Relaxed structures: TiV2Ir

Films of TiV2Ir with (110) faces were cut to different thicknesses. Each has the bulk's composition, and bare surfaces. Indices refer to the conventional cell of the ordered crystal (Ama2). On the cubic axes of the simpler crystal in which Ti and V aren't told apart, (110) is of the type {211}. The in-plane lattice was held at the bulk's, and all atoms relaxed.

TiV2Ir (Ama2), relaxed in PBEsol:
{"group": "Ama2", "cell": {"a": 4.792, "b": 6.79, "c": 6.797}, "sites": [["Ir", "4b", 0.25, 0.2542, 0.8765], ["Ti", "4b", 0.25, 0.3748, 0.5002], ["V", "4a", 0, 0, 0.6279], ["V", "4b", 0.25, 0.127, 0.2515]]}

The (110) surface of TiV2Ir (Ama2), 3.9 Å film, relaxed in r2SCAN:
16
Lattice="6.8429 0 0 0 8.3623 0 0 0 15.935" pbc="T T F"
Ti 1.94 3.817 6.621
Ti 3.954 0.852 6.776
V 6.606 7.992 7.004
V 6.192 2.74 7.164
V 4.586 4.998 7.158
V 2.338 6.873 7.219
Ir 1.417 1.251 7.608
Ir 0.254 5.426 7.741
Ir 3.676 2.947 8.194
Ir 4.839 7.122 8.327
V 5.76 1.5 8.716
V 1.165 3.375 8.777
V 2.77 5.633 8.771
V 3.185 0.381 8.931
Ti 0.533 7.521 9.159
Ti 5.361 4.556 9.314

The (110) surface of TiV2Ir (Ama2), 3.9 Å film, relaxed in PBEsol:
16
Lattice="6.7967 0 0 0 8.3106 0 0 0 15.935" pbc="T T F"
Ti 1.893 3.794 6.627
Ti 3.943 0.844 6.788
V 6.603 7.919 6.968
V 4.545 4.97 7.131
V 6.125 2.725 7.182
V 2.342 6.841 7.222
Ir 1.419 1.233 7.638
Ir 0.234 5.386 7.729
Ir 3.632 2.935 8.206
Ir 4.817 7.088 8.297
V 5.74 1.48 8.713
V 1.146 3.351 8.804
V 2.727 5.596 8.753
V 3.205 0.402 8.967
Ti 0.545 7.477 9.147
Ti 5.291 4.527 9.308

The (110) surface of TiV2Ir (Ama2), 5.9 Å film, relaxed in r2SCAN:
24
Lattice="6.8429 0 0 0 8.3623 0 0 0 17.8927" pbc="T T F"
Ti 3.052 4.235 6.454
V 5.332 8.122 6.749
Ir 0.815 0.774 7.137
V 6.066 2.842 7.062
Ir 0.785 5.015 7.056
V 2.644 7.023 7.08
Ti 3.491 1.331 7.45
V 4.988 5.555 7.514
V 1.757 2.774 8.441
Ti 0.016 6.977 8.502
Ir 4.282 3.498 8.809
V 5.959 1.401 8.946
V 2.607 5.582 8.946
Ir 4.282 7.666 9.083
Ti 0.016 4.187 9.391
V 1.757 0.027 9.452
Ti 3.491 1.471 10.442
V 4.988 5.609 10.378
Ir 0.815 2.027 10.755
V 2.644 4.141 10.813
Ir 0.785 6.149 10.837
V 6.066 8.322 10.831
V 5.332 3.042 11.144
Ti 3.052 6.929 11.439

The (110) surface of TiV2Ir (Ama2), 5.9 Å film, relaxed in PBEsol:
24
Lattice="6.7967 0 0 0 8.3106 0 0 0 17.8927" pbc="T T F"
Ti 3.091 4.208 6.482
V 5.288 8.101 6.753
Ir 0.813 0.774 7.143
V 6.008 2.834 7.066
Ir 0.797 4.953 7.079
V 2.6 6.988 7.091
Ti 3.467 1.334 7.453
V 4.963 5.526 7.527
V 1.743 2.761 8.451
Ti 0.002 6.932 8.487
Ir 4.243 3.474 8.835
V 5.907 1.392 8.946
V 2.578 5.547 8.946
Ir 4.243 7.621 9.058
V 1.743 0.023 9.442
Ti 0.002 4.163 9.406
Ti 3.467 1.45 10.44
V 4.963 5.568 10.365
Ir 0.813 2.011 10.75
V 2.6 4.106 10.802
Ir 0.797 6.142 10.814
V 6.008 8.261 10.826
V 5.288 2.994 11.139
Ti 3.091 6.887 11.411

The (110) surface of TiV2Ir (Ama2), 7.8 Å film, relaxed in r2SCAN:
32
Lattice="6.8429 0 0 0 8.3623 0 0 0 19.8504" pbc="T T F"
Ti 3.192 4.294 6.451
V 5.473 8.216 6.751
V 6.055 2.834 7.024
Ir 0.856 0.811 7.136
Ir 0.798 4.94 7.079
V 2.513 6.991 7.078
Ti 3.495 1.413 7.351
V 4.998 5.449 7.536
V 1.714 2.808 8.459
Ti 6.818 6.9 8.481
Ir 4.241 3.507 8.903
Ir 4.266 7.677 8.869
V 5.938 1.455 8.969
V 2.556 5.618 8.963
V 1.672 0.004 9.402
Ti 6.834 4.167 9.479
Ti 3.413 1.426 10.371
V 5.094 5.589 10.448
Ir 0.819 2.086 10.948
V 2.516 4.137 10.881
V 5.977 8.337 10.888
Ir 0.844 6.278 10.981
V 5.135 2.784 11.391
Ti 3.397 7.055 11.369
V 1.577 0.144 12.315
Ti 0.073 4.179 12.5
Ir 4.278 4.781 12.715
Ir 4.22 0.653 12.771
V 2.633 2.758 12.826
V 5.935 6.964 12.773
V 2.052 5.739 13.099
Ti 6.614 1.299 13.399

The (110) surface of TiV2Ir (Ama2), 7.8 Å film, relaxed in PBEsol:
32
Lattice="6.7967 0 0 0 8.3106 0 0 0 19.8504" pbc="T T F"
Ti 3.193 4.247 6.495
V 5.36 8.189 6.75
V 6 2.844 7.037
Ir 0.83 0.794 7.147
Ir 0.803 4.899 7.088
V 2.504 6.978 7.065
Ti 3.474 1.396 7.389
V 4.971 5.454 7.542
V 1.708 2.78 8.468
Ti 6.776 6.88 8.471
Ir 4.222 3.483 8.915
Ir 4.237 7.624 8.911
V 5.906 1.439 8.984
V 2.543 5.584 8.969
V 1.681 0.001 9.416
Ti 6.794 4.149 9.464
Ti 3.396 1.409 10.387
V 5.079 5.557 10.434
Ir 0.824 2.076 10.935
V 2.508 4.119 10.866
Ir 0.838 6.245 10.939
V 5.941 8.285 10.881
V 5.107 2.778 11.382
Ti 3.378 6.988 11.38
V 1.573 0.104 12.308
Ti 0.076 4.162 12.461
Ir 4.229 4.764 12.704
Ir 4.201 0.659 12.762
V 2.601 2.714 12.814
V 5.903 6.891 12.786
V 1.962 5.679 13.1
Ti 6.591 1.311 13.355

The (110) surface of TiV2Ir (Ama2), 9.8 Å film, relaxed in r2SCAN:
40
Lattice="6.8429 0 0 0 8.3623 0 0 0 21.808" pbc="T T F"
Ti 3.162 4.279 6.455
V 5.493 8.207 6.699
V 6.075 2.793 7.035
Ir 0.849 0.779 7.143
Ir 0.781 4.951 7.056
V 2.52 6.975 7.088
Ti 3.5 1.382 7.384
V 4.991 5.445 7.512
V 1.739 2.798 8.446
Ti 6.803 6.909 8.466
V 5.938 1.454 8.947
Ir 4.245 3.506 8.903
V 2.562 5.624 8.947
Ir 4.274 7.666 8.882
Ti 0.012 4.159 9.434
V 1.688 8.356 9.439
Ti 3.41 1.394 10.407
V 5.1 5.576 10.447
V 5.941 0.011 10.904
Ir 0.83 2.077 10.891
V 2.557 4.192 10.904
Ir 0.83 6.306 10.917
V 5.1 2.808 11.361
Ti 3.41 6.989 11.401
V 1.688 0.027 12.37
Ti 0.012 4.224 12.374
Ir 4.274 0.717 12.926
V 2.562 2.759 12.861
Ir 4.245 4.878 12.905
V 5.938 6.93 12.861
Ti 6.803 1.474 13.342
V 1.739 5.585 13.362
V 4.991 2.939 14.296
Ti 3.5 7.001 14.424
V 2.52 1.409 14.72
Ir 0.849 7.604 14.665
Ir 0.781 3.433 14.752
V 6.075 5.59 14.773
V 5.493 0.177 15.109
Ti 3.162 4.105 15.353

The (110) surface of TiV2Ir (Ama2), 9.8 Å film, relaxed in PBEsol:
40
Lattice="6.7967 0 0 0 8.3106 0 0 0 21.808" pbc="T T F"
Ti 3.186 4.244 6.494
V 5.384 8.174 6.723
V 6.023 2.803 7.049
Ir 0.792 4.904 7.079
V 2.505 6.951 7.087
Ir 0.828 0.769 7.159
Ti 3.475 1.377 7.409
V 4.967 5.445 7.534
V 1.726 2.78 8.456
Ti 6.762 6.88 8.47
Ir 4.219 3.484 8.918
Ir 4.242 7.619 8.917
V 5.9 1.44 8.964
V 2.546 5.586 8.96
Ti 0.008 4.14 9.441
V 1.686 8.303 9.442
Ti 3.389 1.39 10.41
V 5.068 5.541 10.446
V 5.908 0.011 10.904
Ir 0.829 2.066 10.891
V 2.541 4.166 10.904
Ir 0.829 6.266 10.917
V 5.068 2.791 11.362
Ti 3.389 6.942 11.398
V 1.686 0.029 12.366
Ti 0.008 4.191 12.368
V 2.546 2.746 12.848
V 5.9 6.892 12.844
Ir 4.242 0.713 12.891
Ir 4.219 4.848 12.89
Ti 6.762 1.452 13.338
V 1.726 5.552 13.352
V 4.967 2.886 14.274
Ti 3.475 6.955 14.399
Ir 0.828 7.563 14.65
V 2.505 1.381 14.721
Ir 0.792 3.427 14.729
V 6.023 5.529 14.759
V 5.384 0.158 15.085
Ti 3.186 4.087 15.314
